Relaxed structures: HfNi2Si2

In HfNi2Si2, one Ni atom in 10 was replaced by Mo or Bi. All runs used one cell of 25 atoms, in which the atoms and the lattice relaxed.

Mo substituting for Ni in HfNi2Si2 (I4/mmm), 1 in 10, relaxed in r2SCAN:
{"group": "I-4", "cell": {"a": 8.382, "c": 9.748}, "sites": [["Hf", "2a", 0, 0, 0], ["Hf", "8g", 0.0971, 0.6975, 0.5006], ["Mo", "2d", 0, 0.5, 0.75], ["Ni", "2c", 0, 0.5, 0.25], ["Ni", "8g", 0.0982, 0.1977, 0.251], ["Ni", "8g", 0.1028, 0.1959, 0.748], ["Si", "4e", 0, 0, 0.3829], ["Si", "8g", 0.1001, 0.6997, 0.1227], ["Si", "8g", 0.1033, 0.7099, 0.8862]]}

Mo substituting for Ni in HfNi2Si2 (I4/mmm), 1 in 10, relaxed in PBEsol:
{"group": "I-4", "cell": {"a": 8.347, "c": 9.74}, "sites": [["Hf", "2a", 0, 0, 0], ["Hf", "8g", 0.0971, 0.6972, 0.5009], ["Mo", "2d", 0, 0.5, 0.75], ["Ni", "2c", 0, 0.5, 0.25], ["Ni", "8g", 0.0981, 0.1977, 0.2513], ["Ni", "8g", 0.1023, 0.1967, 0.7481], ["Si", "4e", 0, 0, 0.3831], ["Si", "8g", 0.1001, 0.6998, 0.1226], ["Si", "8g", 0.1036, 0.7102, 0.8866]]}

Mo substituting for Ni in HfNi2Si2 (I4/mmm), 1 in 10, relaxed in r2SCAN+rVV10:
{"group": "I-4", "cell": {"a": 8.357, "c": 9.736}, "sites": [["Hf", "2a", 0, 0, 0], ["Hf", "8g", 0.0971, 0.6975, 0.5006], ["Mo", "2d", 0, 0.5, 0.75], ["Ni", "2c", 0, 0.5, 0.25], ["Ni", "8g", 0.0983, 0.1977, 0.2511], ["Ni", "8g", 0.1027, 0.1959, 0.748], ["Si", "4e", 0, 0, 0.383], ["Si", "8g", 0.1, 0.6998, 0.1226], ["Si", "8g", 0.1034, 0.71, 0.8864]]}

Mo substituting for Ni in HfNi2Si2 (I4/mmm), 1 in 10, relaxed in HSE06:
{"group": "I-4", "cell": {"a": 8.42, "c": 9.665}, "sites": [["Hf", "2a", 0, 0, 0], ["Hf", "8g", 0.0969, 0.6973, 0.5], ["Mo", "2d", 0, 0.5, 0.75], ["Ni", "2c", 0, 0.5, 0.25], ["Ni", "8g", 0.0973, 0.1973, 0.2505], ["Ni", "8g", 0.1032, 0.1958, 0.748], ["Si", "4e", 0, 0, 0.3818], ["Si", "8g", 0.1004, 0.6993, 0.124], ["Si", "8g", 0.1029, 0.7093, 0.8847]]}

Bi substituting for Ni in HfNi2Si2 (I4/mmm), 1 in 10, relaxed in r2SCAN:
{"group": "I-4", "cell": {"a": 8.435, "c": 9.894}, "sites": [["Bi", "2d", 0, 0.5, 0.75], ["Hf", "2a", 0, 0, 0], ["Hf", "8g", 0.0932, 0.7008, 0.4925], ["Ni", "2c", 0, 0.5, 0.25], ["Ni", "8g", 0.0986, 0.1994, 0.2555], ["Ni", "8g", 0.0992, 0.2001, 0.7466], ["Si", "4e", 0, 0, 0.3824], ["Si", "8g", 0.0995, 0.7013, 0.1265], ["Si", "8g", 0.1151, 0.7292, 0.8958]]}

Bi substituting for Ni in HfNi2Si2 (I4/mmm), 1 in 10, relaxed in PBEsol:
{"group": "I-4", "cell": {"a": 8.402, "c": 9.882}, "sites": [["Bi", "2d", 0, 0.5, 0.75], ["Hf", "2a", 0, 0, 0], ["Hf", "8g", 0.0934, 0.7004, 0.4934], ["Ni", "2c", 0, 0.5, 0.25], ["Ni", "8g", 0.099, 0.1995, 0.2567], ["Ni", "8g", 0.0993, 0.1998, 0.7467], ["Si", "4e", 0, 0, 0.3827], ["Si", "8g", 0.0985, 0.7015, 0.1262], ["Si", "8g", 0.1154, 0.7297, 0.8957]]}

Bi substituting for Ni in HfNi2Si2 (I4/mmm), 1 in 10, relaxed in r2SCAN+rVV10:
{"group": "I-4", "cell": {"a": 8.406, "c": 9.882}, "sites": [["Bi", "2d", 0, 0.5, 0.75], ["Hf", "2a", 0, 0, 0], ["Hf", "8g", 0.0933, 0.7004, 0.493], ["Ni", "2c", 0, 0.5, 0.25], ["Ni", "8g", 0.0987, 0.1994, 0.2557], ["Ni", "8g", 0.0991, 0.2003, 0.7467], ["Si", "4e", 0, 0, 0.3825], ["Si", "8g", 0.0994, 0.7014, 0.1264], ["Si", "8g", 0.115, 0.729, 0.8959]]}

Bi substituting for Ni in HfNi2Si2 (I4/mmm), 1 in 10, relaxed in HSE06:
{"group": "I-4", "cell": {"a": 8.465, "c": 9.814}, "sites": [["Bi", "2d", 0, 0.5, 0.75], ["Hf", "2a", 0, 0, 0], ["Hf", "8g", 0.0938, 0.7012, 0.4924], ["Ni", "2c", 0, 0.5, 0.25], ["Ni", "8g", 0.0976, 0.1995, 0.2548], ["Ni", "8g", 0.0984, 0.2025, 0.747], ["Si", "4e", 0, 0, 0.3808], ["Si", "8g", 0.1002, 0.701, 0.1279], ["Si", "8g", 0.1151, 0.7295, 0.8949]]}
